Relaxed structures: Ta2Co

In Ta2Co, one Ta atom in 16 was replaced by Cd, In or Sb. All runs used one cell of 24 atoms, in which the atoms and the lattice relaxed.

Cd substituting for Ta in Ta2Co (I4/mcm), 1 in 16, relaxed in r2SCAN:
{"group": "Imm2", "cell": {"a": 8.643, "b": 9.954, "c": 8.57}, "sites": [["Cd", "2a", 0, 0, 0.8413], ["Co", "8e", 0.2458, 0.3747, 0.2525], ["Co", "8e", 0.2492, 0.124, 0.2467], ["Ta", "2a", 0, 0, 0.1673], ["Ta", "2b", 0, 0.5, 0.1601], ["Ta", "2b", 0, 0.5, 0.8366], ["Ta", "4c", 0.1587, 0.5, 0.5016], ["Ta", "4c", 0.1617, 0, 0.4982], ["Ta", "4d", 0, 0.2482, 0.6619], ["Ta", "4d", 0, 0.2502, 0.3372], ["Ta", "8e", 0.1631, 0.2535, 0]]}

Cd substituting for Ta in Ta2Co (I4/mcm), 1 in 16, relaxed in PBEsol:
{"group": "Imm2", "cell": {"a": 8.593, "b": 9.854, "c": 8.565}, "sites": [["Cd", "2a", 0, 0, 0.8418], ["Co", "8e", 0.2462, 0.3749, 0.2518], ["Co", "8e", 0.25, 0.3758, 0.7474], ["Ta", "2a", 0, 0, 0.166], ["Ta", "2b", 0, 0.5, 0.16], ["Ta", "2b", 0, 0.5, 0.837], ["Ta", "4c", 0.1583, 0.5, 0.5013], ["Ta", "4c", 0.1614, 0, 0.4984], ["Ta", "4d", 0, 0.2481, 0.661], ["Ta", "4d", 0, 0.2497, 0.3381], ["Ta", "8e", 0.1627, 0.2531, 0.0003]]}

Cd substituting for Ta in Ta2Co (I4/mcm), 1 in 16, relaxed in HSE06:
{"group": "Imm2", "cell": {"a": 8.612, "b": 10.031, "c": 8.514}, "sites": [["Cd", "2a", 0, 0, 0.8397], ["Co", "8e", 0.2447, 0.3742, 0.2539], ["Co", "8e", 0.2486, 0.1234, 0.2469], ["Ta", "2a", 0, 0, 0.1673], ["Ta", "2b", 0, 0.5, 0.16], ["Ta", "2b", 0, 0.5, 0.8357], ["Ta", "4c", 0.1594, 0.5, 0.5024], ["Ta", "4c", 0.1624, 0, 0.4969], ["Ta", "4d", 0, 0.2473, 0.6621], ["Ta", "4d", 0, 0.2508, 0.3359], ["Ta", "8e", 0.1643, 0.2533, 0.9998]]}

In substituting for Ta in Ta2Co (I4/mcm), 1 in 16, relaxed in r2SCAN:
{"group": "Imm2", "cell": {"a": 8.64, "b": 9.964, "c": 8.589}, "sites": [["Co", "8e", 0.2457, 0.3745, 0.2513], ["Co", "8e", 0.2496, 0.1239, 0.2474], ["In", "2a", 0, 0, 0.8408], ["Ta", "2a", 0, 0, 0.171], ["Ta", "2b", 0, 0.5, 0.1605], ["Ta", "2b", 0, 0.5, 0.8375], ["Ta", "4c", 0.1595, 0.5, 0.5012], ["Ta", "4c", 0.1622, 0, 0.4987], ["Ta", "4d", 0, 0.251, 0.3374], ["Ta", "4d", 0, 0.2511, 0.6603], ["Ta", "8e", 0.1631, 0.2532, 0]]}

In substituting for Ta in Ta2Co (I4/mcm), 1 in 16, relaxed in PBEsol:
{"group": "Imm2", "cell": {"a": 8.591, "b": 9.862, "c": 8.585}, "sites": [["Co", "8e", 0.2463, 0.3748, 0.2507], ["Co", "8e", 0.2496, 0.3759, 0.748], ["In", "2a", 0, 0, 0.8414], ["Ta", "2a", 0, 0, 0.1694], ["Ta", "2b", 0, 0.5, 0.1603], ["Ta", "2b", 0, 0.5, 0.8378], ["Ta", "4c", 0.159, 0.5, 0.501], ["Ta", "4c", 0.1617, 0, 0.4985], ["Ta", "4d", 0, 0.2507, 0.3381], ["Ta", "4d", 0, 0.2509, 0.6595], ["Ta", "8e", 0.1627, 0.2529, 0.0005]]}

In substituting for Ta in Ta2Co (I4/mcm), 1 in 16, relaxed in HSE06:
{"group": "Imm2", "cell": {"a": 8.602, "b": 10.043, "c": 8.535}, "sites": [["Co", "8e", 0.245, 0.374, 0.2529], ["Co", "8e", 0.249, 0.1232, 0.2475], ["In", "2a", 0, 0, 0.8391], ["Ta", "2a", 0, 0, 0.1713], ["Ta", "2b", 0, 0.5, 0.1606], ["Ta", "2b", 0, 0.5, 0.8367], ["Ta", "4c", 0.1603, 0.5, 0.502], ["Ta", "4c", 0.1629, 0, 0.4976], ["Ta", "4d", 0, 0.2505, 0.6602], ["Ta", "4d", 0, 0.2517, 0.3362], ["Ta", "8e", 0.1642, 0.253, 0.9996]]}

Sb substituting for Ta in Ta2Co (I4/mcm), 1 in 16, relaxed in r2SCAN:
{"group": "Imm2", "cell": {"a": 8.633, "b": 9.947, "c": 8.609}, "sites": [["Co", "8e", 0.248, 0.3753, 0.2515], ["Co", "8e", 0.2499, 0.1243, 0.2475], ["Sb", "2a", 0, 0, 0.8392], ["Ta", "2a", 0, 0, 0.1692], ["Ta", "2b", 0, 0.5, 0.1614], ["Ta", "2b", 0, 0.5, 0.8373], ["Ta", "4c", 0.1594, 0.5, 0.5009], ["Ta", "4c", 0.1623, 0, 0.4957], ["Ta", "4d", 0, 0.252, 0.3376], ["Ta", "4d", 0, 0.2525, 0.6599], ["Ta", "8e", 0.1632, 0.2548, 0.0023]]}

Sb substituting for Ta in Ta2Co (I4/mcm), 1 in 16, relaxed in PBEsol:
{"group": "Imm2", "cell": {"a": 8.591, "b": 9.85, "c": 8.596}, "sites": [["Co", "8e", 0.2489, 0.3755, 0.251], ["Co", "8e", 0.2495, 0.3756, 0.7481], ["Sb", "2a", 0, 0, 0.8392], ["Ta", "2a", 0, 0, 0.1678], ["Ta", "2b", 0, 0.5, 0.1611], ["Ta", "2b", 0, 0.5, 0.8376], ["Ta", "4c", 0.1588, 0.5, 0.5009], ["Ta", "4c", 0.1619, 0, 0.4954], ["Ta", "4d", 0, 0.2519, 0.3377], ["Ta", "4d", 0, 0.2525, 0.6591], ["Ta", "8e", 0.1626, 0.2544, 0.003]]}

Sb substituting for Ta in Ta2Co (I4/mcm), 1 in 16, relaxed in HSE06:
{"group": "Imm2", "cell": {"a": 8.577, "b": 10.019, "c": 8.567}, "sites": [["Co", "8e", 0.2485, 0.3752, 0.2528], ["Co", "8e", 0.2497, 0.3761, 0.7477], ["Sb", "2a", 0, 0, 0.8367], ["Ta", "2a", 0, 0, 0.169], ["Ta", "2b", 0, 0.5, 0.1619], ["Ta", "2b", 0, 0.5, 0.8362], ["Ta", "4c", 0.1602, 0.5, 0.5008], ["Ta", "4c", 0.1626, 0, 0.4938], ["Ta", "4d", 0, 0.2518, 0.6591], ["Ta", "4d", 0, 0.2528, 0.3363], ["Ta", "8e", 0.1643, 0.2549, 0.0034]]}

Sb substituting for Ta in Ta2Co (I4/mcm), 1 in 16, relaxed in HSEsol:
{"group": "Imm2", "cell": {"a": 8.509, "b": 9.934, "c": 8.515}, "sites": [["Co", "8e", 0.2492, 0.3754, 0.2526], ["Co", "8e", 0.2494, 0.3759, 0.7477], ["Sb", "2a", 0, 0, 0.8372], ["Ta", "2a", 0, 0, 0.1689], ["Ta", "2b", 0, 0.5, 0.1617], ["Ta", "2b", 0, 0.5, 0.8361], ["Ta", "4c", 0.1603, 0.5, 0.5006], ["Ta", "4c", 0.1624, 0, 0.494], ["Ta", "4d", 0, 0.2516, 0.6591], ["Ta", "4d", 0, 0.2529, 0.3363], ["Ta", "8e", 0.1639, 0.2547, 0.0036]]}
